Relaxed structures: Si5C7

Biaxial strain was applied to Si5C7 in the (010) plane. Positive strain is tensile. The atoms and the rest of the lattice relaxed, so that the only stress is the imposed one.

Si5C7 (Cm), unstable to distortion according to a learned potential, relaxed in r2SCAN:
{"group": "Cm", "cell": {"a": 12.696, "b": 2.769, "c": 7.284, "beta": 100.29}, "sites": [["C", "2a", 0.155, 0.5, 0.2996], ["C", "2a", 0.2103, 0, 0.2759], ["C", "2a", 0.3095, 0, 0.2145], ["C", "2a", 0.3936, 0, 0.7009], ["C", "2a", 0.4216, 0.5, 0.6345], ["C", "2a", 0.461, 0.5, 0.0519], ["C", "2a", 0.4904, 0.5, 0.4884], ["Si", "2a", 0.0577, 0.5, 0.0542], ["Si", "2a", 0.0846, 0.5, 0.5102], ["Si", "2a", 0.1763, 0.5, 0.8316], ["Si", "2a", 0.341, 0, 0.9267], ["Si", "2a", 0.399, 0.5, 0.2616]]}

Si5C7 (Cm), unstable to distortion according to a learned potential, relaxed in PBEsol:
{"group": "Cm", "cell": {"a": 12.693, "b": 2.76, "c": 7.27, "beta": 100.39}, "sites": [["C", "2a", 0.1553, 0.5, 0.2994], ["C", "2a", 0.2088, 0, 0.2728], ["C", "2a", 0.3082, 0, 0.2099], ["C", "2a", 0.3945, 0, 0.703], ["C", "2a", 0.422, 0.5, 0.6369], ["C", "2a", 0.4603, 0.5, 0.0508], ["C", "2a", 0.49, 0.5, 0.4902], ["Si", "2a", 0.058, 0.5, 0.0527], ["Si", "2a", 0.0851, 0.5, 0.5105], ["Si", "2a", 0.1768, 0.5, 0.8316], ["Si", "2a", 0.3419, 0, 0.93], ["Si", "2a", 0.3991, 0.5, 0.2623]]}

Si5C7 (Cm), -1% biaxial strain in the (010) plane, relaxed in r2SCAN:
{"group": "Cm", "cell": {"a": 12.569, "b": 2.773, "c": 7.212, "beta": 100.29}, "sites": [["C", "2a", 0.1555, 0.5, 0.3007], ["C", "2a", 0.2103, 0, 0.276], ["C", "2a", 0.3099, 0, 0.2116], ["C", "2a", 0.3918, 0, 0.7004], ["C", "2a", 0.4202, 0.5, 0.6343], ["C", "2a", 0.4616, 0.5, 0.0505], ["C", "2a", 0.4907, 0.5, 0.4896], ["Si", "2a", 0.0582, 0.5, 0.0535], ["Si", "2a", 0.0851, 0.5, 0.5118], ["Si", "2a", 0.1767, 0.5, 0.8317], ["Si", "2a", 0.3402, 0, 0.9285], ["Si", "2a", 0.3997, 0.5, 0.2615]]}

Si5C7 (Cm), -1% biaxial strain in the (010) plane, relaxed in PBEsol:
{"group": "Cm", "cell": {"a": 12.566, "b": 2.764, "c": 7.197, "beta": 100.39}, "sites": [["C", "2a", 0.1557, 0.5, 0.3005], ["C", "2a", 0.209, 0, 0.2735], ["C", "2a", 0.3087, 0, 0.2083], ["C", "2a", 0.3926, 0, 0.7019], ["C", "2a", 0.4206, 0.5, 0.6364], ["C", "2a", 0.4608, 0.5, 0.0492], ["C", "2a", 0.4905, 0.5, 0.4913], ["Si", "2a", 0.0584, 0.5, 0.052], ["Si", "2a", 0.0857, 0.5, 0.5121], ["Si", "2a", 0.1773, 0.5, 0.8318], ["Si", "2a", 0.341, 0, 0.9308], ["Si", "2a", 0.3998, 0.5, 0.2622]]}

Si5C7 (Cm), -0.5% biaxial strain in the (010) plane, relaxed in r2SCAN:
{"group": "Cm", "cell": {"a": 12.632, "b": 2.771, "c": 7.248, "beta": 100.29}, "sites": [["C", "2a", 0.1553, 0.5, 0.3002], ["C", "2a", 0.2103, 0, 0.2759], ["C", "2a", 0.3097, 0, 0.2128], ["C", "2a", 0.3928, 0, 0.7008], ["C", "2a", 0.4209, 0.5, 0.6346], ["C", "2a", 0.4613, 0.5, 0.0513], ["C", "2a", 0.4905, 0.5, 0.489], ["Si", "2a", 0.0579, 0.5, 0.0537], ["Si", "2a", 0.0848, 0.5, 0.511], ["Si", "2a", 0.1765, 0.5, 0.8316], ["Si", "2a", 0.3405, 0, 0.9277], ["Si", "2a", 0.3994, 0.5, 0.2615]]}

Si5C7 (Cm), -0.5% biaxial strain in the (010) plane, relaxed in PBEsol:
{"group": "Cm", "cell": {"a": 12.629, "b": 2.762, "c": 7.234, "beta": 100.39}, "sites": [["C", "2a", 0.1555, 0.5, 0.2999], ["C", "2a", 0.2089, 0, 0.2731], ["C", "2a", 0.3084, 0, 0.209], ["C", "2a", 0.3936, 0, 0.7025], ["C", "2a", 0.4213, 0.5, 0.6367], ["C", "2a", 0.4606, 0.5, 0.05], ["C", "2a", 0.4902, 0.5, 0.4908], ["Si", "2a", 0.0582, 0.5, 0.0523], ["Si", "2a", 0.0854, 0.5, 0.5113], ["Si", "2a", 0.177, 0.5, 0.8317], ["Si", "2a", 0.3414, 0, 0.9304], ["Si", "2a", 0.3995, 0.5, 0.2622]]}

Si5C7 (Cm), +0.5% biaxial strain in the (010) plane, relaxed in r2SCAN:
{"group": "Cm", "cell": {"a": 12.759, "b": 2.768, "c": 7.321, "beta": 100.29}, "sites": [["C", "2a", 0.1547, 0.5, 0.2989], ["C", "2a", 0.2103, 0, 0.2762], ["C", "2a", 0.3094, 0, 0.2169], ["C", "2a", 0.3946, 0, 0.7008], ["C", "2a", 0.4223, 0.5, 0.6343], ["C", "2a", 0.4605, 0.5, 0.0524], ["C", "2a", 0.4903, 0.5, 0.4878], ["Si", "2a", 0.0574, 0.5, 0.0546], ["Si", "2a", 0.0843, 0.5, 0.5094], ["Si", "2a", 0.1761, 0.5, 0.8317], ["Si", "2a", 0.3416, 0, 0.9254], ["Si", "2a", 0.3986, 0.5, 0.2617]]}

Si5C7 (Cm), +0.5% biaxial strain in the (010) plane, relaxed in PBEsol:
{"group": "Cm", "cell": {"a": 12.756, "b": 2.758, "c": 7.306, "beta": 100.39}, "sites": [["C", "2a", 0.155, 0.5, 0.2987], ["C", "2a", 0.2088, 0, 0.2727], ["C", "2a", 0.308, 0, 0.2113], ["C", "2a", 0.3956, 0, 0.7034], ["C", "2a", 0.4227, 0.5, 0.637], ["C", "2a", 0.46, 0.5, 0.0515], ["C", "2a", 0.4897, 0.5, 0.4896], ["Si", "2a", 0.0578, 0.5, 0.0531], ["Si", "2a", 0.0847, 0.5, 0.5096], ["Si", "2a", 0.1765, 0.5, 0.8315], ["Si", "2a", 0.3425, 0, 0.9293], ["Si", "2a", 0.3988, 0.5, 0.2623]]}

Si5C7 (Cm), +1% biaxial strain in the (010) plane, relaxed in r2SCAN:
{"group": "Cm", "cell": {"a": 12.822, "b": 2.768, "c": 7.357, "beta": 100.29}, "sites": [["C", "2a", 0.1541, 0.5, 0.2982], ["C", "2a", 0.2102, 0, 0.2767], ["C", "2a", 0.3092, 0, 0.2204], ["C", "2a", 0.3956, 0, 0.7003], ["C", "2a", 0.4231, 0.5, 0.6339], ["C", "2a", 0.4598, 0.5, 0.0528], ["C", "2a", 0.4903, 0.5, 0.487], ["Si", "2a", 0.057, 0.5, 0.0551], ["Si", "2a", 0.0841, 0.5, 0.5085], ["Si", "2a", 0.1759, 0.5, 0.8318], ["Si", "2a", 0.3423, 0, 0.9235], ["Si", "2a", 0.3982, 0.5, 0.2618]]}

Si5C7 (Cm), +1% biaxial strain in the (010) plane, relaxed in PBEsol:
{"group": "Cm", "cell": {"a": 12.82, "b": 2.756, "c": 7.343, "beta": 100.39}, "sites": [["C", "2a", 0.1547, 0.5, 0.298], ["C", "2a", 0.2087, 0, 0.2728], ["C", "2a", 0.3078, 0, 0.2132], ["C", "2a", 0.3966, 0, 0.7035], ["C", "2a", 0.4234, 0.5, 0.6369], ["C", "2a", 0.4596, 0.5, 0.0522], ["C", "2a", 0.4895, 0.5, 0.4889], ["Si", "2a", 0.0575, 0.5, 0.0535], ["Si", "2a", 0.0844, 0.5, 0.5086], ["Si", "2a", 0.1762, 0.5, 0.8315], ["Si", "2a", 0.3432, 0, 0.9284], ["Si", "2a", 0.3983, 0.5, 0.2624]]}

Si5C7 (Cm), +1% biaxial strain in the (010) plane, other dimensions held, relaxed in r2SCAN:
{"group": "Cm", "cell": {"a": 12.822, "b": 2.769, "c": 7.357, "beta": 100.29}, "sites": [["C", "2a", 0.1541, 0.5, 0.2982], ["C", "2a", 0.2102, 0, 0.2769], ["C", "2a", 0.3093, 0, 0.2207], ["C", "2a", 0.3956, 0, 0.7002], ["C", "2a", 0.4232, 0.5, 0.6338], ["C", "2a", 0.4598, 0.5, 0.0528], ["C", "2a", 0.4904, 0.5, 0.487], ["Si", "2a", 0.057, 0.5, 0.0551], ["Si", "2a", 0.0841, 0.5, 0.5085], ["Si", "2a", 0.1759, 0.5, 0.8318], ["Si", "2a", 0.3423, 0, 0.9233], ["Si", "2a", 0.3982, 0.5, 0.2618]]}

Si5C7 (Cm), +1% biaxial strain in the (010) plane, other dimensions held, relaxed in PBEsol:
{"group": "Cm", "cell": {"a": 12.82, "b": 2.76, "c": 7.343, "beta": 100.39}, "sites": [["C", "2a", 0.1546, 0.5, 0.298], ["C", "2a", 0.2087, 0, 0.2729], ["C", "2a", 0.3079, 0, 0.2135], ["C", "2a", 0.3966, 0, 0.7034], ["C", "2a", 0.4234, 0.5, 0.6369], ["C", "2a", 0.4595, 0.5, 0.0521], ["C", "2a", 0.4896, 0.5, 0.4889], ["Si", "2a", 0.0575, 0.5, 0.0535], ["Si", "2a", 0.0844, 0.5, 0.5086], ["Si", "2a", 0.1762, 0.5, 0.8315], ["Si", "2a", 0.3432, 0, 0.9282], ["Si", "2a", 0.3983, 0.5, 0.2624]]}
